Computed properties of CaPt2BP (I4mm)

CaPt2BP was built from CaCo2BP (I4mm) by replacing Co by Pt.

r2SCAN: meta-GGA DFT (our DFT code), gave the structure
HSE06: hybrid DFT (our DFT code), relaxed for itself

Computing times, on virtual CPUs of a shared AMD EPYC server
Method | k-points | One run
r2SCAN (our DFT code) | 10×10×10 | 59 s on 1 CPU
MS-B86bl (VASP) | 10×10×10 | not given
r2SCAN+rVV10 (our DFT code) | 10×10×10 | 44 s on 1 CPU
HSE06 (our DFT code) | 8×8×8 | 66 s on 4 CPUs
One run is the wall time to compute the 5-atom cell from scratch, at fixed geometry with those k-points, plus any analysis of its bands, orbitals and charges, which differs between methods.

A machine-learned potential finds that this structure, once disturbed, distorts and gains at least 15 meV per atom. The formation energy's elemental references include orthorhombic P. The plasma energy is the unscreened one, from the bands' slopes on the Fermi surface, which was sampled on a fine grid of its own, and not on the k-mesh. It is not the plasmon's energy, which is shifted by transitions between bands. Among metals that have been measured, Drude fits to optical data mostly come within 10% of such values for simple and noble metals. They are up to about 40% lower for transition metals and their compounds, and lower still for strongly correlated ones. The mean over directions is a root mean square, and can be far from the value in any one direction: here the values in the basal plane and along c differ by a factor of up to 1.8. Spin-orbit coupling can matter with Pt: in tests on metals with 5d elements, it lowered the plasma energy by 5% typically and 17% at most. The product ρλ of resistivity and mean free path follows from the Fermi surface alone, which was sampled on a fine grid of its own, and not on the k-mesh. It assumes one mean free path λ for all electrons, and gives neither ρ nor λ by itself. The smaller it is, the less resistivity a thin film's or wire's surfaces add. As a guide to real films it is rough: among metals that have been measured, fits to resistivity against thickness match it for some, and are larger for most, at times tenfold. The mean over directions is a harmonic one, and can be far from the value in any one direction: here the values in the basal plane and along c differ by a factor of up to 2.5. Spin-orbit coupling can matter with Pt: in tests on W and Pt, it raised ρλ by 10 to 25%. HSE06 tends to make a metal's bands too wide and its moments too large, so a GGA is often nearer to measurement.

The crystal is tetragonal (I4mm). Its primitive cell in POSCAR format:
CaPt2BP
1.0
-3.9545 0 0
0 3.9545 0
1.9772 -1.9772 -4.7425
B P Ca Pt
1 1 1 2
Direct
0.3886 0.3886 0.7772
0.5961 0.5961 0.1923
0.0024 0.0024 0.0048
0.763 0.263 0.5261
0.263 0.763 0.5261

At 0 K, PBEsol in our DFT code finds it unstable against strain.

Property | r2SCAN | HSE06
Formation energy (eV/atom) | −0.699 | −0.702
Volume per atom (Å³) | 14.83 | 14.73
Drude plasma energy (mean over directions), in eV | 3.06 | n/a
Resistivity times mean free path, ρλ (mean over directions), in 10⁻¹⁶ Ω m² | 23.7 | n/a

It has no band gap in r2SCAN, and the states at the Fermi level are mainly Pt d and P p. It has none in HSE06 either.